Relaxed structures: HfWO4

In HfWO4, a fraction x of the W atoms was replaced by Nb. Every composition used one cell of 12 atoms with 2 of these sites, and the atoms and the lattice relaxed.

HfNbO4 (Pc), relaxed in PBE (VASP):
{"group": "Pc", "cell": {"a": 5.104, "b": 5.14, "c": 5.298, "beta": 101.72}, "sites": [["Hf", "2a", 0.2832, 0.2001, 0.7077], ["Nb", "2a", 0.723, 0.2997, 0.2938], ["O", "2a", 0.0619, 0.0812, 0.3448], ["O", "2a", 0.4419, 0.4967, 0.9861], ["O", "2a", 0.5639, 0.0047, 0.0198], ["O", "2a", 0.9261, 0.418, 0.6479]]}
